Crystal record: Mg2IrPtCu4 (I4/mmm)

Mg2IrPtCu4 was derived from MgRhCu2 (P4/mmm) by replacing 50% of the Rh by Pt in an ordered pattern, then replacing Rh by Ir.

Method
The geometry is from r2SCAN (our DFT code, 500 eV cutoff) under symmetry constraints. Values from the hybrid HSE06 (our DFT code), PBEsol (our DFT code) and the machine-learned potential SevenNet-l3i5 follow a separate relaxation.

Computing times, on virtual CPUs of a shared AMD EPYC server
Method | k-points | One run
r2SCAN (our DFT code) | 10×10×10 | 85 s on 1 CPU
r2SCAN (VASP) | 10×10×10 | not given
PBEsol (our DFT code) | 10×10×10 | 39 s on 1 CPU
MS2 (VASP) | 10×10×10 | not given
MS-B86bl (VASP) | 10×10×10 | not given
HSEsol (our DFT code) | 8×8×8 | 47 s on 8 CPUs
HSE06 (our DFT code) | 8×8×8 | 50 s on 8 CPUs
SevenNet-l3i5 | n/a | under 1 s on 1 CPU
One run is the wall time to compute the 8-atom cell from scratch, at fixed geometry with those k-points, plus any analysis of its bands, orbitals and charges, which differs between methods.

HSE06 tends to make a metal's bands too wide and its moments too large, so a GGA is often nearer to measurement. The density of states is a broadened average over interpolated bands, and can be 20% or more from the value at the Fermi level itself.

Structure
data_Mg2IrPtCu4
_symmetry_space_group_name_H-M 'I4/mmm'
_symmetry_Int_Tables_number 139
_cell_length_a 5.314
_cell_length_b 5.314
_cell_length_c 7.603
_cell_angle_alpha 90
_cell_angle_beta 90
_cell_angle_gamma 90
loop_
_atom_site_label
_atom_site_fract_x
_atom_site_fract_y
_atom_site_fract_z
Mg1 0 0.5 0
Cu1 0.25 0.25 0.25
Pt1 0 0 0
Ir1 0 0 0.5

Properties
Property | r2SCAN | HSE06 | PBEsol | SevenNet-l3i5
Formation energy (eV/atom) | −0.257 | −0.294 | −0.223 | −0.216
Volume per atom (Å³) | 13.42 | 13.66 | 13.28 | 14.05
Bulk modulus (GPa) | n/a | n/a | 156 | 136
Density of states at E_F (states/eV per atom) | 0.30 | 0.21 | 0.33 | n/a
Shear modulus (GPa) | n/a | n/a | 69 | 57
Debye temperature from elasticity (K) | n/a | n/a | 356 | 326
Highest phonon at Γ (cm⁻¹) | 333 | 318 | 336 | 317

It has no band gap in r2SCAN. It has none in HSEsol or HSE06 either.

Stability
At 0 K, r2SCAN finds no imaginary vibration at the zone centre.